Relaxed structures: Bi2GeO5

Biaxial strain was applied to Bi2GeO5 in the (001) plane. Positive strain is tensile. The atoms and the rest of the lattice relaxed, so that the only stress is the imposed one.

Bi2GeO5 (Cmc21), relaxed in PBEsol (GPAW):
{"group": "Cmc2_1", "cell": {"a": 15.708, "b": 5.5, "c": 5.355}, "sites": [["Bi", "8b", 0.1685, 0.223, 0.0042], ["Ge", "4a", 0, 0.3142, 0.5301], ["O", "4a", 0, 0.4001, 0.2021], ["O", "8b", 0.0981, 0.1727, 0.5879], ["O", "8b", 0.25, 0.4918, 0.7732]]}

Bi2GeO5 (Cmc21), -3% biaxial strain in the (001) plane, relaxed in r2SCAN (VASP):
{"group": "Cmc2_1", "cell": {"a": 15.261, "b": 5.356, "c": 5.497}, "sites": [["Bi", "8b", 0.1675, 0.2249, 0.5028], ["Ge", "4a", 0, 0.3149, 0.03], ["O", "4a", 0, 0.41, 0.7179], ["O", "8b", 0.099, 0.172, 0.0839], ["O", "8b", 0.2496, 0.0083, 0.7708]]}

Bi2GeO5 (Cmc21), -3% biaxial strain in the (001) plane, relaxed in PBEsol (GPAW):
{"group": "Cmc2_1", "cell": {"a": 15.237, "b": 5.335, "c": 5.469}, "sites": [["Bi", "8b", 0.1675, 0.2272, 0.5075], ["Ge", "4a", 0, 0.3161, 0.0267], ["O", "4a", 0, 0.395, 0.7038], ["O", "8b", 0.1009, 0.1761, 0.0859], ["O", "8b", 0.2495, 0.4939, 0.2727]]}

Bi2GeO5 (Cmc21), -1.5% biaxial strain in the (001) plane, relaxed in r2SCAN (VASP):
{"group": "Cmc2_1", "cell": {"a": 15.497, "b": 5.439, "c": 5.444}, "sites": [["Bi", "8b", 0.1679, 0.2226, 0.5001], ["Ge", "4a", 0, 0.3139, 0.0324], ["O", "4a", 0, 0.4124, 0.7183], ["O", "8b", 0.0976, 0.1701, 0.0853], ["O", "8b", 0.2492, 0.0099, 0.7706]]}

Bi2GeO5 (Cmc21), -1.5% biaxial strain in the (001) plane, relaxed in PBEsol (GPAW):
{"group": "Cmc2_1", "cell": {"a": 15.472, "b": 5.418, "c": 5.407}, "sites": [["Bi", "8b", 0.168, 0.2251, 0.0065], ["Ge", "4a", 0, 0.315, 0.528], ["O", "4a", 0, 0.3975, 0.2022], ["O", "8b", 0.0995, 0.1743, 0.5866], ["O", "8b", 0.2497, 0.4931, 0.7732]]}

Bi2GeO5 (Cmc21), +1.5% biaxial strain in the (001) plane, relaxed in r2SCAN (VASP):
{"group": "Cmc2_1", "cell": {"a": 15.969, "b": 5.604, "c": 5.365}, "sites": [["Bi", "8b", 0.1688, 0.218, 0.9918], ["Ge", "4a", 0, 0.3133, 0.5378], ["O", "4a", 0, 0.4174, 0.2215], ["O", "8b", 0.0948, 0.1679, 0.589], ["O", "8b", 0.2479, 0.0163, 0.271]]}

Bi2GeO5 (Cmc21), +1.5% biaxial strain in the (001) plane, relaxed in PBEsol (GPAW):
{"group": "Cmc2_1", "cell": {"a": 15.944, "b": 5.583, "c": 5.314}, "sites": [["Bi", "8b", 0.169, 0.221, 0.0002], ["Ge", "4a", 0, 0.3139, 0.5334], ["O", "4a", 0, 0.403, 0.204], ["O", "8b", 0.0967, 0.1715, 0.5898], ["O", "8b", 0.2495, 0.0106, 0.2727]]}

Bi2GeO5 (Cmc21), +3% biaxial strain in the (001) plane, relaxed in r2SCAN (VASP):
{"group": "Cmc2_1", "cell": {"a": 16.205, "b": 5.687, "c": 5.345}, "sites": [["Bi", "8b", 0.1692, 0.2154, 0.9845], ["Ge", "4a", 0, 0.3138, 0.5422], ["O", "4a", 0, 0.4206, 0.2262], ["O", "8b", 0.0935, 0.1674, 0.5914], ["O", "8b", 0.2466, 0.0223, 0.2713]]}

Bi2GeO5 (Cmc21), +3% biaxial strain in the (001) plane, relaxed in PBEsol (GPAW):
{"group": "Cmc2_1", "cell": {"a": 16.179, "b": 5.665, "c": 5.286}, "sites": [["Bi", "8b", 0.1696, 0.2189, 0.9942], ["Ge", "4a", 0, 0.314, 0.5376], ["O", "4a", 0, 0.4061, 0.2077], ["O", "8b", 0.0953, 0.1707, 0.5924], ["O", "8b", 0.2487, 0.0146, 0.2721]]}

Bi2GeO5 (Cmc21), +3% biaxial strain in the (001) plane, other dimensions held, relaxed in r2SCAN (VASP):
{"group": "Cmc2_1", "cell": {"a": 16.205, "b": 5.687, "c": 5.4}, "sites": [["Bi", "8b", 0.1693, 0.2137, 0.9792], ["Ge", "4a", 0, 0.3141, 0.5457], ["O", "4a", 0, 0.4246, 0.2346], ["O", "8b", 0.0933, 0.1659, 0.5927], ["O", "8b", 0.2461, 0.0247, 0.2693]]}

Bi2GeO5 (Cmc21), +3% biaxial strain in the (001) plane, other dimensions held, relaxed in PBEsol (GPAW):
{"group": "Cmc2_1", "cell": {"a": 16.179, "b": 5.665, "c": 5.355}, "sites": [["Bi", "8b", 0.1698, 0.2169, 0.9873], ["Ge", "4a", 0, 0.3144, 0.5422], ["O", "4a", 0, 0.4101, 0.2179], ["O", "8b", 0.095, 0.1684, 0.595], ["O", "8b", 0.2483, 0.0171, 0.2691]]}
